Relaxed structures: Al2TiO5

In Al2TiO5, one Ti atom in 6 was replaced by Mn or Sn. All runs used one cell of 48 atoms, in which the atoms and the lattice relaxed.

Al2TiO5 (Cmcm), relaxed in PBE0-1/3:
{"group": "Cmcm", "cell": {"a": 3.576, "b": 9.301, "c": 9.623}, "sites": [["Al", "8f", 0, 0.1403, 0.0554], ["O", "4c", 0, 0.2379, 0.25], ["O", "8f", 0, 0.0446, 0.6171], ["O", "8f", 0, 0.3117, 0.5675], ["Ti", "4c", 0, 0.1836, 0.75]]}

Mn substituting for Ti in Al2TiO5 (Cmcm), 1 in 6, spin-polarized, relaxed in HSE06:
{"group": "Amm2", "cell": {"a": 9.584, "b": 10.788, "c": 9.319}, "sites": [["Al", "4c", 0.1899, 0, 0.4707], ["Al", "4c", 0.3035, 0, 0.1938], ["Al", "8f", 0.1921, 0.1673, 0.9755], ["Al", "8f", 0.3057, 0.1662, 0.6925], ["Mn", "2a", 0, 0, 0.1434], ["O", "2a", 0, 0, 0.5689], ["O", "2b", 0.5, 0, 0.0963], ["O", "4c", 0.1318, 0, 0.2828], ["O", "4c", 0.1717, 0, 0.0206], ["O", "4c", 0.3179, 0, 0.645], ["O", "4c", 0.3656, 0, 0.3781], ["O", "4d", 0, 0.1674, 0.078], ["O", "4e", 0.5, 0.1673, 0.596], ["O", "8f", 0.1329, 0.1661, 0.7899], ["O", "8f", 0.182, 0.1662, 0.5211], ["O", "8f", 0.3157, 0.166, 0.1442], ["O", "8f", 0.3666, 0.1654, 0.8783], ["Ti", "2b", 0.5, 0, 0.5178], ["Ti", "4d", 0, 0.1663, 0.6515], ["Ti", "4e", 0.5, 0.166, 0.0172]]}

Mn substituting for Ti in Al2TiO5 (Cmcm), 1 in 6, spin-polarized, relaxed in PBEsol:
{"group": "Amm2", "cell": {"a": 9.574, "b": 10.836, "c": 9.346}, "sites": [["Al", "4c", 0.1895, 0, 0.4709], ["Al", "4c", 0.3045, 0, 0.1931], ["Al", "8f", 0.1914, 0.1672, 0.9758], ["Al", "8f", 0.3063, 0.1663, 0.6923], ["Mn", "2a", 0, 0, 0.1427], ["O", "2a", 0, 0, 0.567], ["O", "2b", 0.5, 0, 0.0984], ["O", "4c", 0.1314, 0, 0.2825], ["O", "4c", 0.1728, 0, 0.0201], ["O", "4c", 0.3172, 0, 0.6454], ["O", "4c", 0.3661, 0, 0.378], ["O", "4d", 0, 0.1671, 0.0763], ["O", "4e", 0.5, 0.1672, 0.5979], ["O", "8f", 0.1324, 0.1662, 0.7898], ["O", "8f", 0.1825, 0.1663, 0.5204], ["O", "8f", 0.3152, 0.1661, 0.1449], ["O", "8f", 0.367, 0.1652, 0.8785], ["Ti", "2b", 0.5, 0, 0.5192], ["Ti", "4d", 0, 0.1662, 0.65], ["Ti", "4e", 0.5, 0.1661, 0.0188]]}

Mn substituting for Ti in Al2TiO5 (Cmcm), 1 in 6, spin-polarized, relaxed in r2SCAN:
{"group": "Amm2", "cell": {"a": 9.601, "b": 10.804, "c": 9.333}, "sites": [["Al", "4c", 0.1897, 0, 0.4706], ["Al", "4c", 0.3039, 0, 0.1936], ["Al", "8f", 0.1919, 0.1673, 0.9755], ["Al", "8f", 0.3059, 0.1663, 0.6926], ["Mn", "2a", 0, 0, 0.143], ["O", "2a", 0, 0, 0.567], ["O", "2b", 0.5, 0, 0.0983], ["O", "4c", 0.1319, 0, 0.2828], ["O", "4c", 0.1729, 0, 0.0197], ["O", "4c", 0.3171, 0, 0.6458], ["O", "4c", 0.3654, 0, 0.378], ["O", "4d", 0, 0.1674, 0.0762], ["O", "4e", 0.5, 0.1673, 0.5979], ["O", "8f", 0.133, 0.1663, 0.7899], ["O", "8f", 0.1828, 0.1662, 0.5203], ["O", "8f", 0.3148, 0.166, 0.145], ["O", "8f", 0.3665, 0.1654, 0.8783], ["Ti", "2b", 0.5, 0, 0.5185], ["Ti", "4d", 0, 0.1662, 0.6508], ["Ti", "4e", 0.5, 0.166, 0.018]]}

Mn substituting for Ti in Al2TiO5 (Cmcm), 1 in 6, spin-polarized, relaxed in r2SCAN+rVV10:
{"group": "Amm2", "cell": {"a": 9.579, "b": 10.792, "c": 9.314}, "sites": [["Al", "4c", 0.1895, 0, 0.4704], ["Al", "4c", 0.3041, 0, 0.1936], ["Al", "8f", 0.1917, 0.1673, 0.9754], ["Al", "8f", 0.3061, 0.1663, 0.6927], ["Mn", "2a", 0, 0, 0.1426], ["O", "2a", 0, 0, 0.5665], ["O", "2b", 0.5, 0, 0.0989], ["O", "4c", 0.1317, 0, 0.2826], ["O", "4c", 0.1731, 0, 0.0193], ["O", "4c", 0.317, 0, 0.6461], ["O", "4c", 0.3656, 0, 0.3781], ["O", "4d", 0, 0.1674, 0.0758], ["O", "4e", 0.5, 0.1673, 0.5984], ["O", "8f", 0.1329, 0.1662, 0.7898], ["O", "8f", 0.1828, 0.1662, 0.5199], ["O", "8f", 0.3147, 0.1661, 0.1454], ["O", "8f", 0.3666, 0.1653, 0.8785], ["Ti", "2b", 0.5, 0, 0.5191], ["Ti", "4d", 0, 0.1662, 0.6502], ["Ti", "4e", 0.5, 0.166, 0.0185]]}

Mn substituting for Ti in Al2TiO5 (Cmcm), 1 in 6, spin-polarized, relaxed in PBE0-1/3:
{"group": "Amm2", "cell": {"a": 9.554, "b": 10.754, "c": 9.286}, "sites": [["Al", "4c", 0.1899, 0, 0.4704], ["Al", "4c", 0.3035, 0, 0.194], ["Al", "8f", 0.1921, 0.1673, 0.9753], ["Al", "8f", 0.3056, 0.1662, 0.6927], ["Mn", "2a", 0, 0, 0.1432], ["O", "2a", 0, 0, 0.5689], ["O", "2b", 0.5, 0, 0.0961], ["O", "4c", 0.1316, 0, 0.2826], ["O", "4c", 0.1713, 0, 0.0206], ["O", "4c", 0.3181, 0, 0.645], ["O", "4c", 0.3656, 0, 0.3782], ["O", "4d", 0, 0.1672, 0.0785], ["O", "4e", 0.5, 0.1673, 0.5959], ["O", "8f", 0.1329, 0.1661, 0.7898], ["O", "8f", 0.1817, 0.1663, 0.5211], ["O", "8f", 0.3158, 0.1659, 0.1442], ["O", "8f", 0.3666, 0.1654, 0.8784], ["Ti", "2b", 0.5, 0, 0.518], ["Ti", "4d", 0, 0.1663, 0.6512], ["Ti", "4e", 0.5, 0.166, 0.0174]]}

Sn substituting for Ti in Al2TiO5 (Cmcm), 1 in 6, relaxed in HSE06:
{"group": "Amm2", "cell": {"a": 9.725, "b": 10.779, "c": 9.375}, "sites": [["Al", "4c", 0.1996, 0, 0.4744], ["Al", "4c", 0.31, 0, 0.1962], ["Al", "8f", 0.1961, 0.1692, 0.9723], ["Al", "8f", 0.3056, 0.1675, 0.6925], ["O", "2a", 0, 0, 0.5729], ["O", "2b", 0.5, 0, 0.0957], ["O", "4c", 0.1439, 0, 0.2921], ["O", "4c", 0.1803, 0, 0.018], ["O", "4c", 0.3196, 0, 0.6475], ["O", "4c", 0.3714, 0, 0.3805], ["O", "4d", 0, 0.1744, 0.065], ["O", "4e", 0.5, 0.1681, 0.5964], ["O", "8f", 0.1335, 0.1687, 0.7884], ["O", "8f", 0.1862, 0.1653, 0.5236], ["O", "8f", 0.3182, 0.1656, 0.1432], ["O", "8f", 0.3673, 0.1677, 0.8772], ["Sn", "2a", 0, 0, 0.1473], ["Ti", "2b", 0.5, 0, 0.5211], ["Ti", "4d", 0, 0.1643, 0.6514], ["Ti", "4e", 0.5, 0.167, 0.0157]]}

Sn substituting for Ti in Al2TiO5 (Cmcm), 1 in 6, relaxed in PBEsol:
{"group": "Amm2", "cell": {"a": 9.714, "b": 10.833, "c": 9.407}, "sites": [["Al", "4c", 0.1988, 0, 0.475], ["Al", "4c", 0.3111, 0, 0.196], ["Al", "8f", 0.1954, 0.1694, 0.9724], ["Al", "8f", 0.3064, 0.1675, 0.6923], ["O", "2a", 0, 0, 0.5704], ["O", "2b", 0.5, 0, 0.0977], ["O", "4c", 0.1444, 0, 0.292], ["O", "4c", 0.1813, 0, 0.0172], ["O", "4c", 0.3188, 0, 0.6482], ["O", "4c", 0.3718, 0, 0.3809], ["O", "4d", 0, 0.1746, 0.0625], ["O", "4e", 0.5, 0.168, 0.5984], ["O", "8f", 0.133, 0.1689, 0.7881], ["O", "8f", 0.1866, 0.1652, 0.5231], ["O", "8f", 0.3178, 0.1657, 0.1436], ["O", "8f", 0.3677, 0.1678, 0.8774], ["Sn", "2a", 0, 0, 0.1468], ["Ti", "2b", 0.5, 0, 0.5226], ["Ti", "4d", 0, 0.1641, 0.6498], ["Ti", "4e", 0.5, 0.1672, 0.0173]]}

Sn substituting for Ti in Al2TiO5 (Cmcm), 1 in 6, relaxed in r2SCAN:
{"group": "Amm2", "cell": {"a": 9.737, "b": 10.795, "c": 9.39}, "sites": [["Al", "4c", 0.1989, 0, 0.4743], ["Al", "4c", 0.3104, 0, 0.1965], ["Al", "8f", 0.1957, 0.1692, 0.9723], ["Al", "8f", 0.3059, 0.1675, 0.6925], ["O", "2a", 0, 0, 0.5704], ["O", "2b", 0.5, 0, 0.0978], ["O", "4c", 0.1438, 0, 0.2918], ["O", "4c", 0.1805, 0, 0.0171], ["O", "4c", 0.3188, 0, 0.6483], ["O", "4c", 0.3711, 0, 0.3807], ["O", "4d", 0, 0.1743, 0.0633], ["O", "4e", 0.5, 0.1681, 0.5984], ["O", "8f", 0.1336, 0.1688, 0.7883], ["O", "8f", 0.187, 0.1653, 0.5229], ["O", "8f", 0.3173, 0.1655, 0.1439], ["O", "8f", 0.3671, 0.1677, 0.8773], ["Sn", "2a", 0, 0, 0.1467], ["Ti", "2b", 0.5, 0, 0.522], ["Ti", "4d", 0, 0.1643, 0.6506], ["Ti", "4e", 0.5, 0.167, 0.0165]]}

Sn substituting for Ti in Al2TiO5 (Cmcm), 1 in 6, relaxed in r2SCAN+rVV10:
{"group": "Amm2", "cell": {"a": 9.712, "b": 10.783, "c": 9.372}, "sites": [["Al", "4c", 0.1986, 0, 0.4743], ["Al", "4c", 0.3106, 0, 0.1966], ["Al", "8f", 0.1955, 0.1692, 0.9721], ["Al", "8f", 0.3061, 0.1675, 0.6926], ["O", "2a", 0, 0, 0.5696], ["O", "2b", 0.5, 0, 0.0984], ["O", "4c", 0.1437, 0, 0.2917], ["O", "4c", 0.1808, 0, 0.0166], ["O", "4c", 0.3185, 0, 0.6488], ["O", "4c", 0.3712, 0, 0.381], ["O", "4d", 0, 0.1742, 0.0625], ["O", "4e", 0.5, 0.1681, 0.5991], ["O", "8f", 0.1334, 0.1689, 0.7881], ["O", "8f", 0.187, 0.1653, 0.5225], ["O", "8f", 0.3172, 0.1655, 0.1442], ["O", "8f", 0.3673, 0.1677, 0.8774], ["Sn", "2a", 0, 0, 0.1463], ["Ti", "2b", 0.5, 0, 0.5227], ["Ti", "4d", 0, 0.1643, 0.6498], ["Ti", "4e", 0.5, 0.167, 0.0171]]}

Sn substituting for Ti in Al2TiO5 (Cmcm), 1 in 6, relaxed in PBE0-1/3:
{"group": "Amm2", "cell": {"a": 9.692, "b": 10.747, "c": 9.342}, "sites": [["Al", "4c", 0.1995, 0, 0.4742], ["Al", "4c", 0.3099, 0, 0.1963], ["Al", "8f", 0.1961, 0.1691, 0.9722], ["Al", "8f", 0.3056, 0.1675, 0.6928], ["O", "2a", 0, 0, 0.5729], ["O", "2b", 0.5, 0, 0.0956], ["O", "4c", 0.1436, 0, 0.2919], ["O", "4c", 0.1804, 0, 0.0181], ["O", "4c", 0.3197, 0, 0.6474], ["O", "4c", 0.3713, 0, 0.3806], ["O", "4d", 0, 0.1741, 0.0651], ["O", "4e", 0.5, 0.168, 0.5963], ["O", "8f", 0.1334, 0.1687, 0.7882], ["O", "8f", 0.1858, 0.1653, 0.5236], ["O", "8f", 0.3183, 0.1657, 0.1432], ["O", "8f", 0.3673, 0.1677, 0.8774], ["Sn", "2a", 0, 0, 0.147], ["Ti", "2b", 0.5, 0, 0.5213], ["Ti", "4d", 0, 0.1644, 0.6509], ["Ti", "4e", 0.5, 0.1671, 0.016]]}
